Cubic Nb3Hg from first principles

Nb3Hg was built from Zr3Au (Pm-3n) by replacing Au by Hg, then replacing Zr by Nb.

The geometry is from PBEsol (Quantum ESPRESSO, 40 Ry cutoff) under symmetry constraints. Values from the machine-learned potential SevenNet-0 and LDA (GPAW) follow a separate relaxation.

Computing times, on virtual CPUs of a shared server
Method | k-points | One run
PBEsol (Quantum ESPRESSO) | 7×7×7 | 1.9 min on 2 CPUs
LDA (GPAW) | 7×7×7 | not given
r2SCAN (Quantum ESPRESSO) | 7×7×7 | 5.2 min on 4 CPUs
SevenNet-0 | n/a | under 1 s on 1 CPU
One run is the wall time to compute the 8-atom cell from scratch, at fixed geometry with those k-points, plus any analysis of its bands, orbitals and charges, which differs between methods.

The density of states is a broadened average over interpolated bands, and can be 20% or more from the value at the Fermi level itself.

Cubic, Pm-3n (No. 223), with a = 5.229 Å
Nb 6c (0, 1/2, 1/4)
Hg 2a (0, 0, 0)

Property | Method and value
Formation energy (eV/atom) | PBEsol gives 0.063, SevenNet-0 gives 0.142, LDA gives 0.042
Volume per atom (Å³) | PBEsol gives 17.87, SevenNet-0 gives 18.72, LDA gives 17.45
Bulk modulus (GPa) | SevenNet-0 gives 178
Density of states within 0.4 eV of E_F (states/eV per atom) | PBEsol gives 1.28, LDA gives 1.25

It has no band gap in PBEsol, and the states at the Fermi level are mainly Nb d.

At 0 K, SevenNet-0 finds a vibration that is very soft or unstable. In PBEsol it is unstable against its elements.